Relaxed structures: Sc8CN3S3

One point defect at a time was put into Sc8CN3S3: N vacancy; S vacancy; N interstitial. The perfect cell has 30 atoms. Its lattice was held, and the atoms relaxed.

Sc8CN3S3 (R-3m), relaxed in r2SCAN:
{"group": "R-3m", "cell": {"a": 6.709, "c": 17.371}, "sites": [["C", "3a", 0, 0, 0], ["N", "9e", 0, 0.5, 0], ["S", "9d", 0, 0.5, 0.5], ["Sc", "6c", 0, 0, 0.2666], ["Sc", "18h", 0.0018, 0.5009, 0.2637]]}

Sc8CN3S3 (R-3m), relaxed in PBEsol:
{"group": "R-3m", "cell": {"a": 6.642, "c": 17.232}, "sites": [["C", "3a", 0, 0, 0], ["N", "9e", 0, 0.5, 0], ["S", "9d", 0, 0.5, 0.5], ["Sc", "6c", 0, 0, 0.2661], ["Sc", "18h", 0.0018, 0.5009, 0.2636]]}

A neutral N vacancy in Sc8CN3S3 (R-3m), 30-atom cell, relaxed in r2SCAN:
{"group": "C2/m", "cell": {"a": 11.621, "b": 6.709, "c": 12.211, "beta": 108.49}, "sites": [["C", "2a", 0, 0, 0], ["C", "2d", 0, 0.5, 0.5], ["N", "2b", 0, 0.5, 0], ["N", "4e", 0.25, 0.25, 0], ["N", "4f", 0.25, 0.25, 0.5], ["S", "4i", 0.2488, 0, 0.2482], ["S", "8j", 0.0007, 0.2487, 0.7494], ["Sc", "4i", 0.1328, 0.5, 0.8991], ["Sc", "4i", 0.1331, 0, 0.8956], ["Sc", "4i", 0.1336, 0.5, 0.3967], ["Sc", "4i", 0.1394, 0, 0.3972], ["Sc", "8j", 0.1178, 0.2521, 0.1043], ["Sc", "8j", 0.1236, 0.2575, 0.608]]}

A neutral N vacancy in Sc8CN3S3 (R-3m), 30-atom cell, relaxed in PBEsol:
{"group": "C2/m", "cell": {"a": 11.504, "b": 6.642, "c": 12.111, "beta": 108.46}, "sites": [["C", "2a", 0, 0, 0], ["C", "2d", 0, 0.5, 0.5], ["N", "2b", 0, 0.5, 0], ["N", "4e", 0.25, 0.25, 0], ["N", "4f", 0.25, 0.25, 0.5], ["S", "4i", 0.2493, 0, 0.2483], ["S", "8j", 0.0006, 0.2485, 0.7493], ["Sc", "4i", 0.1323, 0.5, 0.8985], ["Sc", "4i", 0.133, 0, 0.8957], ["Sc", "4i", 0.1333, 0.5, 0.3962], ["Sc", "4i", 0.1396, 0, 0.3961], ["Sc", "8j", 0.1179, 0.252, 0.1046], ["Sc", "8j", 0.1232, 0.2571, 0.6079]]}

A neutral S vacancy in Sc8CN3S3 (R-3m), 30-atom cell, relaxed in r2SCAN:
{"group": "C2/m", "cell": {"a": 11.621, "b": 6.709, "c": 12.211, "beta": 108.49}, "sites": [["C", "4i", 0.2484, 0.5, 0.7476], ["N", "4i", 0.2478, 0, 0.7462], ["N", "8j", 0.0001, 0.2496, 0.7484], ["S", "2a", 0, 0, 0], ["S", "4e", 0.25, 0.25, 0], ["S", "4f", 0.25, 0.25, 0.5], ["Sc", "4i", 0.116, 0, 0.8494], ["Sc", "4i", 0.1162, 0.5, 0.8518], ["Sc", "4i", 0.1178, 0, 0.3562], ["Sc", "4i", 0.1178, 0.5, 0.353], ["Sc", "8j", 0.1289, 0.249, 0.6426], ["Sc", "8j", 0.1323, 0.2508, 0.1476]]}

A neutral S vacancy in Sc8CN3S3 (R-3m), 30-atom cell, relaxed in PBEsol:
{"group": "C2/m", "cell": {"a": 11.504, "b": 6.642, "c": 12.111, "beta": 108.46}, "sites": [["C", "4i", 0.2483, 0.5, 0.7477], ["N", "4i", 0.2479, 0, 0.746], ["N", "8j", 0, 0.2501, 0.7483], ["S", "2a", 0, 0, 0], ["S", "4e", 0.25, 0.25, 0], ["S", "4f", 0.25, 0.25, 0.5], ["Sc", "4i", 0.1162, 0, 0.8502], ["Sc", "4i", 0.1163, 0.5, 0.8521], ["Sc", "4i", 0.1178, 0, 0.3561], ["Sc", "4i", 0.1185, 0.5, 0.353], ["Sc", "8j", 0.1291, 0.2485, 0.6428], ["Sc", "8j", 0.1322, 0.2505, 0.1472]]}

A neutral N interstitial in Sc8CN3S3 (R-3m), 30-atom cell, relaxed in r2SCAN:
{"group": "R-3m", "cell": {"a": 6.709, "c": 34.742}, "sites": [["C", "6c", 0, 0, 0.2506], ["N", "3a", 0, 0, 0], ["N", "18h", 0.0015, 0.5007, 0.7488], ["S", "9d", 0, 0.5, 0.5], ["S", "9e", 0, 0.5, 0], ["Sc", "6c", 0, 0, 0.1163], ["Sc", "6c", 0, 0, 0.3822], ["Sc", "18h", 0.0048, 0.5024, 0.8841], ["Sc", "18h", 0.0226, 0.5113, 0.6223]]}

A neutral N interstitial in Sc8CN3S3 (R-3m), 30-atom cell, relaxed in PBEsol:
{"group": "R-3m", "cell": {"a": 6.642, "c": 34.464}, "sites": [["C", "6c", 0, 0, 0.2508], ["N", "3a", 0, 0, 0], ["N", "18h", 0.0011, 0.5006, 0.7489], ["S", "9d", 0, 0.5, 0.5], ["S", "9e", 0, 0.5, 0], ["Sc", "6c", 0, 0, 0.1164], ["Sc", "6c", 0, 0, 0.382], ["Sc", "18h", 0.0045, 0.5023, 0.884], ["Sc", "18h", 0.0224, 0.5112, 0.6224]]}
